Relaxed structures: HfO2

One point defect at a time was put into HfO2: Hf vacancy; O interstitial; H interstitial. The perfect cell has 24 atoms. Its lattice was held, and the atoms relaxed.

A neutral Hf vacancy in HfO2 (P42/mnm), 24-atom cell, spin-polarized, relaxed in PBEsol (VASP):
{"group": "Immm", "cell": {"a": 6.803, "b": 6.803, "c": 12.793}, "sites": [["Hf", "2b", 0, 0.5, 0.5], ["Hf", "4i", 0, 0, 0.1211], ["Hf", "4i", 0, 0, 0.369], ["Hf", "4j", 0, 0.5, 0.2454], ["O", "4e", 0.1967, 0, 0], ["O", "4f", 0.1738, 0, 0.5], ["O", "8l", 0, 0.2936, 0.1379], ["O", "8l", 0, 0.3031, 0.3767], ["O", "8m", 0.1964, 0, 0.2468]]}

A neutral O interstitial in HfO2 (P42/mnm), 24-atom cell, relaxed in PBEsol (VASP):
25
Lattice="-4.8108 4.8108 0 -4.8108 -4.8108 0 4.8108 0 6.3964" pbc="T T T"
Hf -4.66 -0.204 1.432
O -3.384 -3.296 1.519
O -6.223 -1.585 1.531
O -1.459 -1.473 1.544
Hf 0.015 0.007 1.525
O -3.3 1.368 1.518
O -6.099 0.504 2.884
Hf -2.376 -2.41 3.148
O -3.825 -0.957 3.146
O 0.965 -0.956 3.125
O -0.915 0.917 3.112
Hf -2.444 2.328 3.148
O -5.251 1.565 3.501
Hf -0.011 -0.003 4.696
O 1.504 1.436 4.72
O -1.412 3.25 4.724
O -1.554 -1.361 4.791
Hf -4.785 -0.074 4.753
O -3.168 1.308 4.797
O 0.978 -1.045 6.214
O -0.929 -3.919 6.302
Hf -2.389 -2.44 6.335
Hf -2.305 2.318 6.337
O -0.82 0.896 6.387
O 0.929 3.828 6.355

A neutral H interstitial in HfO2 (P42/mnm), 24-atom cell, relaxed in PBEsol (VASP):
25
Lattice="-4.8108 4.8108 0 -4.8108 -4.8108 0 4.8108 0 6.3964" pbc="T T T"
Hf -2.432 -2.3 0.019
O -3.812 -0.764 0.024
O -5.83 0.976 0.006
O -0.972 0.975 0.018
O -3.531 -3.13 1.599
H -5.161 -2.175 1.599
O -5.967 -1.566 1.599
O -1.398 -1.449 1.599
Hf 0.029 0.007 1.599
Hf -4.742 0.266 1.599
O -3.353 1.688 1.599
Hf -2.432 -2.3 3.179
O -3.812 -0.764 3.174
O 1.053 -0.806 3.201
O -5.83 0.976 3.192
O -0.972 0.975 3.181
Hf -2.4 2.452 3.289
O -1.404 -1.426 4.774
Hf -4.817 0.074 4.798
Hf -0.006 0.074 4.797
O -3.404 1.591 4.81
O 1.406 1.591 4.785
O -1.404 3.385 4.82
Hf -2.4 -2.358 6.305
O -3.758 -0.806 6.394
